Relaxed structures: MoPt5Cu4

Biaxial strain was applied to MoPt5Cu4 in the (001) plane. Positive strain is tensile. The atoms and the rest of the lattice relaxed, so that the only stress is the imposed one.

MoPt5Cu4 (P4/mmm), relaxed in PBEsol (VASP):
{"group": "P4/mmm", "cell": {"a": 2.748, "c": 17.999}, "sites": [["Cu", "2g", 0, 0, 0.2077], ["Cu", "2g", 0, 0, 0.4023], ["Mo", "1a", 0, 0, 0], ["Pt", "1d", 0.5, 0.5, 0.5], ["Pt", "2h", 0.5, 0.5, 0.1058], ["Pt", "2h", 0.5, 0.5, 0.3042]]}

MoPt5Cu4 (P4/mmm), -2% biaxial strain in the (001) plane, relaxed in r2SCAN (VASP):
{"group": "P4/mmm", "cell": {"a": 2.71, "c": 18.631}, "sites": [["Cu", "2g", 0, 0, 0.2066], ["Cu", "2g", 0, 0, 0.4017], ["Mo", "1a", 0, 0, 0], ["Pt", "1d", 0.5, 0.5, 0.5], ["Pt", "2h", 0.5, 0.5, 0.1051], ["Pt", "2h", 0.5, 0.5, 0.3032]]}

MoPt5Cu4 (P4/mmm), -2% biaxial strain in the (001) plane, relaxed in PBEsol (VASP):
{"group": "P4/mmm", "cell": {"a": 2.693, "c": 18.523}, "sites": [["Cu", "2g", 0, 0, 0.2064], ["Cu", "2g", 0, 0, 0.4018], ["Mo", "1a", 0, 0, 0], ["Pt", "1d", 0.5, 0.5, 0.5], ["Pt", "2h", 0.5, 0.5, 0.1048], ["Pt", "2h", 0.5, 0.5, 0.3033]]}

MoPt5Cu4 (P4/mmm), -1% biaxial strain in the (001) plane, relaxed in r2SCAN (VASP):
{"group": "P4/mmm", "cell": {"a": 2.737, "c": 18.368}, "sites": [["Cu", "2g", 0, 0, 0.2072], ["Cu", "2g", 0, 0, 0.402], ["Mo", "1a", 0, 0, 0], ["Pt", "1d", 0.5, 0.5, 0.5], ["Pt", "2h", 0.5, 0.5, 0.1055], ["Pt", "2h", 0.5, 0.5, 0.3036]]}

MoPt5Cu4 (P4/mmm), -1% biaxial strain in the (001) plane, relaxed in PBEsol (VASP):
{"group": "P4/mmm", "cell": {"a": 2.72, "c": 18.262}, "sites": [["Cu", "2g", 0, 0, 0.207], ["Cu", "2g", 0, 0, 0.402], ["Mo", "1a", 0, 0, 0], ["Pt", "1d", 0.5, 0.5, 0.5], ["Pt", "2h", 0.5, 0.5, 0.1053], ["Pt", "2h", 0.5, 0.5, 0.3037]]}

MoPt5Cu4 (P4/mmm), +1% biaxial strain in the (001) plane, relaxed in r2SCAN (VASP):
{"group": "P4/mmm", "cell": {"a": 2.793, "c": 17.825}, "sites": [["Cu", "2g", 0, 0, 0.2084], ["Cu", "2g", 0, 0, 0.4025], ["Mo", "1a", 0, 0, 0], ["Pt", "1d", 0.5, 0.5, 0.5], ["Pt", "2h", 0.5, 0.5, 0.1064], ["Pt", "2h", 0.5, 0.5, 0.3046]]}

MoPt5Cu4 (P4/mmm), +1% biaxial strain in the (001) plane, relaxed in PBEsol (VASP):
{"group": "P4/mmm", "cell": {"a": 2.775, "c": 17.728}, "sites": [["Cu", "2g", 0, 0, 0.2083], ["Cu", "2g", 0, 0, 0.4025], ["Mo", "1a", 0, 0, 0], ["Pt", "1d", 0.5, 0.5, 0.5], ["Pt", "2h", 0.5, 0.5, 0.1063], ["Pt", "2h", 0.5, 0.5, 0.3046]]}

MoPt5Cu4 (P4/mmm), +2% biaxial strain in the (001) plane, relaxed in r2SCAN (VASP):
{"group": "P4/mmm", "cell": {"a": 2.82, "c": 17.525}, "sites": [["Cu", "2g", 0, 0, 0.209], ["Cu", "2g", 0, 0, 0.4026], ["Mo", "1a", 0, 0, 0], ["Pt", "1d", 0.5, 0.5, 0.5], ["Pt", "2h", 0.5, 0.5, 0.1069], ["Pt", "2h", 0.5, 0.5, 0.3051]]}

MoPt5Cu4 (P4/mmm), +2% biaxial strain in the (001) plane, relaxed in PBEsol (VASP):
{"group": "P4/mmm", "cell": {"a": 2.803, "c": 17.43}, "sites": [["Cu", "2g", 0, 0, 0.2089], ["Cu", "2g", 0, 0, 0.4027], ["Mo", "1a", 0, 0, 0], ["Pt", "1d", 0.5, 0.5, 0.5], ["Pt", "2h", 0.5, 0.5, 0.1068], ["Pt", "2h", 0.5, 0.5, 0.3051]]}

MoPt5Cu4 (P4/mmm), +2% biaxial strain in the (001) plane, other dimensions held, relaxed in r2SCAN (VASP):
{"group": "P4/mmm", "cell": {"a": 2.82, "c": 18.1}, "sites": [["Cu", "2g", 0, 0, 0.2081], ["Cu", "2g", 0, 0, 0.4022], ["Mo", "1a", 0, 0, 0], ["Pt", "1d", 0.5, 0.5, 0.5], ["Pt", "2h", 0.5, 0.5, 0.1051], ["Pt", "2h", 0.5, 0.5, 0.3042]]}

MoPt5Cu4 (P4/mmm), +2% biaxial strain in the (001) plane, other dimensions held, relaxed in PBEsol (VASP):
{"group": "P4/mmm", "cell": {"a": 2.803, "c": 17.999}, "sites": [["Cu", "2g", 0, 0, 0.2079], ["Cu", "2g", 0, 0, 0.4023], ["Mo", "1a", 0, 0, 0], ["Pt", "1d", 0.5, 0.5, 0.5], ["Pt", "2h", 0.5, 0.5, 0.1049], ["Pt", "2h", 0.5, 0.5, 0.3042]]}
